Relaxed structures: In2GaP2As

One point defect at a time was put into In2GaP2As: P vacancy; In-on-P antisite; In vacancy. The perfect cell has 24 atoms. Its lattice was held, and the atoms relaxed.

In2GaP2As (P-3m1), relaxed in PBEsol (our DFT code):
{"group": "P-3m1", "cell": {"a": 3.804, "c": 9.451}, "sites": [["As", "1b", 0, 0, 0.5], ["Ga", "1a", 0, 0, 0], ["In", "2d", "1/3", "2/3", 0.3136], ["P", "2d", "1/3", "2/3", 0.8543]]}

A neutral P vacancy in In2GaP2As (P-3m1), 24-atom cell, relaxed in PBEsol (our DFT code):
{"group": "P3m1", "cell": {"a": 7.607, "c": 9.451}, "sites": [["As", "1b", "1/3", "2/3", 0.5055], ["As", "3d", 0.3278, 0.1639, 0.497], ["Ga", "1b", "1/3", "2/3", 0.0023], ["Ga", "3d", 0.3556, 0.1778, 0.9873], ["In", "1a", 0, 0, 0.6873], ["In", "1c", "2/3", "1/3", 0.3194], ["In", "3d", 0.0057, 0.5028, 0.6827], ["In", "3d", 0.1702, 0.3404, 0.3187], ["P", "1c", "2/3", "1/3", 0.841], ["P", "3d", 0.1643, 0.3286, 0.8647], ["P", "3d", 0.5013, 0.0027, 0.1493]]}

A neutral P vacancy in In2GaP2As (P-3m1), 24-atom cell, relaxed in r2SCAN (VASP):
{"group": "P3m1", "cell": {"a": 7.653, "c": 9.517}, "sites": [["As", "1b", "1/3", "2/3", 0.5088], ["As", "3d", 0.3274, 0.1637, 0.4964], ["Ga", "1b", "1/3", "2/3", 0.0025], ["Ga", "3d", 0.3568, 0.1784, 0.9845], ["In", "1a", 0, 0, 0.6858], ["In", "1c", "2/3", "1/3", 0.3189], ["In", "3d", 0.0045, 0.5023, 0.681], ["In", "3d", 0.173, 0.3461, 0.3226], ["P", "1c", "2/3", "1/3", 0.8415], ["P", "3d", 0.1641, 0.3282, 0.8634], ["P", "3d", 0.5009, 0.0017, 0.1509]]}

A neutral In-on-P antisite in In2GaP2As (P-3m1), 24-atom cell, relaxed in PBEsol (our DFT code):
{"group": "P3m1", "cell": {"a": 7.607, "c": 9.451}, "sites": [["As", "1b", "1/3", "2/3", 0.5009], ["As", "3d", 0.3294, 0.1647, 0.5028], ["Ga", "1b", "1/3", "2/3", 0.0067], ["Ga", "3d", 0.3742, 0.1871, 0.9867], ["In", "1a", 0, 0, 0.1177], ["In", "1a", 0, 0, 0.692], ["In", "1c", "2/3", "1/3", 0.3223], ["In", "3d", 0.01, 0.505, 0.6813], ["In", "3d", 0.1717, 0.3434, 0.3259], ["P", "1c", "2/3", "1/3", 0.8353], ["P", "3d", 0.1673, 0.3345, 0.8602], ["P", "3d", 0.5013, 0.0026, 0.1515]]}

A neutral In-on-P antisite in In2GaP2As (P-3m1), 24-atom cell, relaxed in r2SCAN (VASP):
{"group": "P3m1", "cell": {"a": 7.653, "c": 9.517}, "sites": [["As", "1b", "1/3", "2/3", 0.5017], ["As", "3d", 0.3307, 0.1654, 0.5027], ["Ga", "1b", "1/3", "2/3", 0.0054], ["Ga", "3d", 0.3744, 0.1872, 0.9874], ["In", "1a", 0, 0, 0.1169], ["In", "1a", 0, 0, 0.6896], ["In", "1c", "2/3", "1/3", 0.3223], ["In", "3d", 0.0085, 0.5043, 0.6799], ["In", "3d", 0.1724, 0.3449, 0.3283], ["P", "1c", "2/3", "1/3", 0.8393], ["P", "3d", 0.1673, 0.3347, 0.8577], ["P", "3d", 0.5008, 0.0016, 0.1524]]}

A neutral In vacancy in In2GaP2As (P-3m1), 24-atom cell, relaxed in PBEsol (our DFT code):
23
Lattice="3.8036 -6.5881 0 3.8036 6.5881 0 0 0 9.4512" pbc="T T T"
P 2.054 1.005 1.337
P 4.129 -2.183 1.476
P 5.852 0.802 1.476
P 4.012 4.267 1.458
In 3.805 -4.398 2.854
In 1.979 -1.108 2.934
In 3.847 2.126 2.934
In 5.684 -1.091 3.299
As 1.936 -3.319 4.679
As 0.134 0.096 4.765
As 1.881 3.122 4.765
As 3.58 0.124 4.864
In 3.826 4.374 6.376
In 3.824 -2.258 6.452
In 5.765 1.103 6.452
P 5.614 -1.051 8.036
P 1.759 -0.99 8.067
P 3.634 2.257 8.067
P 3.501 -4.223 8.305
Ga 5.41 3.459 9.198
Ga 3.756 0.022 9.291
Ga 3.777 -6.526 9.358
Ga 5.634 -3.31 9.358
